Relaxed structures: CaMg4Y

In CaMg4Y, one Mg atom in 16 was replaced by Mn or Cd. All runs used one cell of 24 atoms, in which the atoms and the lattice relaxed.

Mn substituting for Mg in CaMg4Y (F-43m), 1 in 16, spin-polarized, relaxed in PBEsol:
{"group": "R3m", "cell": {"a": 12.071, "c": 14.716}, "sites": [["Ca", "3a", 0, 0, 0.5023], ["Ca", "9b", 0.0031, 0.5016, 0.5], ["Mg", "9b", 0.082, 0.1639, 0.0363], ["Mg", "9b", 0.1654, 0.0827, 0.7136], ["Mg", "9b", 0.1668, 0.3336, 0.2092], ["Mg", "18c", 0.001, 0.2505, 0.3747], ["Mn", "3a", 0, 0, 0.8765], ["Y", "3a", 0, 0, 0.2484], ["Y", "9b", 0.1711, 0.3422, 0.5825]]}

Cd substituting for Mg in CaMg4Y (F-43m), 1 in 16, relaxed in PBEsol:
{"group": "R3m", "cell": {"a": 12.085, "c": 14.786}, "sites": [["Ca", "3a", 0, 0, 0.5011], ["Ca", "9b", 0.0017, 0.5009, 0.4997], ["Cd", "3a", 0, 0, 0.876], ["Mg", "9b", 0.0824, 0.1648, 0.0393], ["Mg", "9b", 0.1666, 0.0833, 0.7107], ["Mg", "9b", 0.1668, 0.3336, 0.2092], ["Mg", "18c", 0.0011, 0.2507, 0.3748], ["Y", "3a", 0, 0, 0.2485], ["Y", "9b", 0.1682, 0.3365, 0.5832]]}
